Relaxed structures: NbVW2

One point defect at a time was put into NbVW2: V vacancy; Nb-on-W antisite (next to 4 V and 4 W). The perfect cell has 32 atoms. Its lattice was held, and the atoms relaxed.

A neutral V vacancy in NbVW2 (F-43m), 32-atom cell, relaxed in r2SCAN:
{"group": "F-43m", "cell": {"a": 12.617}, "sites": [["Nb", "16e", 0.1245, 0.1245, 0.1245], ["Nb", "16e", 0.1292, 0.1292, 0.6292], ["V", "4c", 0.25, 0.25, 0.25], ["V", "24f", 0, 0, 0.2509], ["W", "4a", 0, 0, 0], ["W", "4b", 0, 0, 0.5], ["W", "16e", 0.1237, 0.1237, 0.3763], ["W", "16e", 0.1254, 0.1254, 0.8746], ["W", "24g", 0.0014, 0.25, 0.25]]}

A neutral V vacancy in NbVW2 (F-43m), 32-atom cell, relaxed in PBEsol:
{"group": "F-43m", "cell": {"a": 12.539}, "sites": [["Nb", "16e", 0.1246, 0.1246, 0.1246], ["Nb", "16e", 0.129, 0.129, 0.629], ["V", "4c", 0.25, 0.25, 0.25], ["V", "24f", 0, 0, 0.2506], ["W", "4a", 0, 0, 0], ["W", "4b", 0, 0, 0.5], ["W", "16e", 0.1238, 0.1238, 0.3762], ["W", "16e", 0.1253, 0.1253, 0.8747], ["W", "24g", 0.0013, 0.25, 0.25]]}

A neutral Nb-on-W antisite (next to 4 V and 4 W) in NbVW2 (F-43m), 32-atom cell, relaxed in r2SCAN:
{"group": "F-43m", "cell": {"a": 12.617}, "sites": [["Nb", "4a", 0, 0, 0], ["Nb", "4c", 0.25, 0.25, 0.25], ["Nb", "4d", 0.25, 0.25, 0.75], ["Nb", "24f", 0, 0, 0.2502], ["V", "16e", 0.1246, 0.1246, 0.3754], ["V", "16e", 0.1263, 0.1263, 0.8737], ["W", "4b", 0, 0, 0.5], ["W", "16e", 0.1249, 0.1249, 0.6249], ["W", "16e", 0.1261, 0.1261, 0.1261], ["W", "24g", 0.0001, 0.25, 0.75]]}

A neutral Nb-on-W antisite (next to 4 V and 4 W) in NbVW2 (F-43m), 32-atom cell, relaxed in PBEsol:
{"group": "F-43m", "cell": {"a": 12.539}, "sites": [["Nb", "4a", 0, 0, 0], ["Nb", "4b", 0, 0, 0.5], ["Nb", "4d", 0.25, 0.25, 0.75], ["Nb", "24g", 0.0003, 0.25, 0.25], ["V", "16e", 0.1239, 0.1239, 0.6239], ["V", "16e", 0.1253, 0.1253, 0.1253], ["W", "4c", 0.25, 0.25, 0.25], ["W", "16e", 0.124, 0.124, 0.876], ["W", "16e", 0.1251, 0.1251, 0.3749], ["W", "24f", 0, 0, 0.2501]]}
